Crystal record: VAsP (Pnma)

The starting structure is that of ZrP2 (Pnma), with Zr replaced by V, and the P on one of its sites replaced by As.

VASP relaxed the atoms and the lattice in PBE, with PBE PAW potentials (P, V_pv, As), a 520 eV cutoff, Gaussian smearing of 0.1 eV and 4×8×3 k-points along the computed cell's own vectors. The spins are collinear and spin–orbit coupling is left out, so no moment has an orbital part. An atom's moment is the part within a sphere round it, so the atoms' moments needn't add up to the cell's.

Computing times, on virtual CPUs of a shared Intel Xeon server
Method | k-points | Work | Runs | Total CPU time
PBE (VASP) | 4×8×3 | 1 cell of 12 atoms, relaxed | 8 | 4.8 h
A total includes any relaxation, mostly from another method's geometry, and further runs for band edges, spin states, other properties or references, whose cells and meshes can differ.

The PBE formation energy is against the pure elements, each relaxed by the same method, and has no fitted corrections. In a test on known compounds, such values lay typically 0.05 eV per atom from measured enthalpies, and over 0.18 in one case of ten. It doesn't show whether the crystal is stable against other compounds.

The crystal is orthorhombic (Pnma). Its 12-atom cell in fractional coordinates:
a, b, c = 6.513, 3.298, 8.039 Å; α, β, γ = 90°, 90°, 90°
P 0.621 0.75 0.4475
P 0.379 0.25 0.5525
P 0.121 0.75 0.0525
P 0.879 0.25 0.9475
V 0.2397 0.25 0.8486
V 0.7603 0.75 0.1514
V 0.7397 0.25 0.6514
V 0.2603 0.75 0.3486
As 0.9395 0.25 0.3591
As 0.0605 0.75 0.6409
As 0.4395 0.25 0.1409
As 0.5605 0.75 0.8591

Spin moments in μB, in the same order of atoms:
PBE: 0.00 0.00 0.00 0.00 0.00 0.00 0.00 0.00 0.00 0.00 0.00 0.00

Net spin moment of the 12-atom cell: PBE gives 0.00 μB
Formation energy: PBE gives −0.377 eV/atom
Volume: PBE gives 14.39 Å³ per atom

In PBE the state given has no atom with a moment of 0.1 μB or more, and no gap or one of under 0.1 eV. Its spins started with sizes of 2.5 μB on V. The crystal was first relaxed from a start with parallel spins, and two other patterns of signs were then tried at that geometry. Both ended with much the same moments as the first. An order that wasn't tried may lie lower. The relaxation kept the symmetry of the atoms and their starting spins. Any distortions of under 0.02 Å were then averaged out.